Relaxed structures: Tl2CuCl2Br2

In Tl2CuCl2Br2, a fraction x of the Tl atoms was replaced by In. Every composition used one cell of 14 atoms with 4 of these sites, and the atoms and the lattice relaxed.

Tl2CuCl2Br2 (I4/mmm), relaxed in PBEsol (GPAW):
{"group": "I4/mmm", "cell": {"a": 4.793, "c": 15.855}, "sites": [["Br", "4e", 0, 0, 0.1602], ["Cl", "4c", 0, 0.5, 0], ["Cu", "2a", 0, 0, 0], ["Tl", "4e", 0, 0, 0.3618]]}

In2CuCl2Br2 (I4/mmm), relaxed in PBEsol (GPAW):
{"group": "I4/mmm", "cell": {"a": 4.681, "c": 15.86}, "sites": [["Br", "4e", 0, 0, 0.1683], ["Cl", "4c", 0, 0.5, 0], ["Cu", "2a", 0, 0, 0], ["In", "4e", 0, 0, 0.3607]]}
